Relaxed structures: Fe6Co5Ni

A uniaxial stress strained Fe6Co5Ni along [010]. Positive strain is tensile. The atoms and the rest of the lattice relaxed, so that the only stress is the imposed one.

Fe6Co5Ni (Pmmm), -1.6% uniaxial strain along [010], spin-polarized, relaxed in PBE:
{"group": "Pmmm", "cell": {"a": 2.879, "b": 5.6, "c": 8.546}, "sites": [["Co", "1d", 0.5, 0, 0.5], ["Co", "2s", 0.5, 0, 0.1663], ["Co", "2t", 0.5, 0.5, 0.1678], ["Fe", "2m", 0, 0.2506, 0], ["Fe", "4u", 0, 0.2486, 0.3322], ["Ni", "1h", 0.5, 0.5, 0.5]]}

Fe6Co5Ni (Pmmm), -0.8% uniaxial strain along [010], spin-polarized, relaxed in PBE:
{"group": "Pmmm", "cell": {"a": 2.867, "b": 5.646, "c": 8.528}, "sites": [["Co", "1d", 0.5, 0, 0.5], ["Co", "2s", 0.5, 0, 0.1662], ["Co", "2t", 0.5, 0.5, 0.1681], ["Fe", "2m", 0, 0.2507, 0], ["Fe", "4u", 0, 0.2483, 0.3323], ["Ni", "1h", 0.5, 0.5, 0.5]]}

Fe6Co5Ni (Pmmm), +0.8% uniaxial strain along [010], spin-polarized, relaxed in PBE:
{"group": "Pmmm", "cell": {"a": 2.843, "b": 5.737, "c": 8.491}, "sites": [["Co", "1d", 0.5, 0, 0.5], ["Co", "2s", 0.5, 0, 0.166], ["Co", "2t", 0.5, 0.5, 0.1685], ["Fe", "2m", 0, 0.2509, 0], ["Fe", "4u", 0, 0.2477, 0.3325], ["Ni", "1h", 0.5, 0.5, 0.5]]}

Fe6Co5Ni (Pmmm), +1.6% uniaxial strain along [010], spin-polarized, relaxed in PBE:
{"group": "Pmmm", "cell": {"a": 2.83, "b": 5.782, "c": 8.472}, "sites": [["Co", "1d", 0.5, 0, 0.5], ["Co", "2s", 0.5, 0, 0.1659], ["Co", "2t", 0.5, 0.5, 0.1687], ["Fe", "2m", 0, 0.2511, 0], ["Fe", "4u", 0, 0.2473, 0.3326], ["Ni", "1h", 0.5, 0.5, 0.5]]}

Fe6Co5Ni (Pmmm), +1.6% uniaxial strain along [010], other dimensions held, spin-polarized, relaxed in PBE:
{"group": "Pmmm", "cell": {"a": 2.855, "b": 5.782, "c": 8.509}, "sites": [["Co", "1d", 0.5, 0, 0.5], ["Co", "2s", 0.5, 0, 0.166], ["Co", "2t", 0.5, 0.5, 0.1687], ["Fe", "2m", 0, 0.251, 0], ["Fe", "4u", 0, 0.2475, 0.3325], ["Ni", "1h", 0.5, 0.5, 0.5]]}
